Trigonal WV2Se4Te2 from first principles

The starting structure is a calculated one from the Alexandria database (agm004562641).

The geometry is from rev-vdW-DF2 (VASP, 500 eV cutoff) under symmetry constraints. Single-point runs followed with r2SCAN+D3(BJ) (GPAW) and MVS (VASP).

Computing times, on virtual CPUs of a shared Intel Xeon server
Method | k-points | One run
rev-vdW-DF2 (VASP) | 10×10×2 | not given
r2SCAN+D3(BJ) (GPAW) | 10×10×2 | 7.1 min on 8 CPUs
MVS (VASP) | 10×10×2 | not given
One run is the wall time to compute the 9-atom cell from scratch, at fixed geometry with those k-points, plus any analysis of its bands, orbitals and charges, which differs between methods.

A machine-learned potential finds that this structure, once disturbed, distorts and gains at least 16 meV per atom. MVS is the meta-GGA “made very simple”, a forerunner of SCAN. The density of states is a broadened average over interpolated bands, and can be 20% or more from the value at the Fermi level itself. The spins were started parallel.

The crystal is trigonal (P3m1). Its primitive cell in POSCAR format:
WV2Se4Te2
1.0
3.394 0 0
-1.697 2.9393 0
0 0 20.2836
V Se Te W
2 4 2 1
Direct
0 0 0.0021
0.3333 0.6667 0.3095
0 0 0.2321
0 0 0.3872
0.3333 0.6667 0.0795
0.3333 0.6667 0.924
0.3333 0.6667 0.5459
0.3333 0.6667 0.732
0 0 0.639

Formation energy (eV/atom): rev-vdW-DF2 gives −0.467
Spin moment per atom (μB): rev-vdW-DF2 gives 0.19, r2SCAN+D3(BJ) gives 0.23, MVS gives 0.22
Volume per atom (Å³): rev-vdW-DF2 gives 22.48
Density of states at E_F (states/eV per atom): rev-vdW-DF2 gives 0.46, r2SCAN+D3(BJ) gives 0.25, MVS gives 0.26

It has no band gap in rev-vdW-DF2. OFR2 in the program VASP has no result, as it failed a test of convergence. The hybrid HSE06+D3(BJ) in the program VASP has no result, as it failed a test of convergence.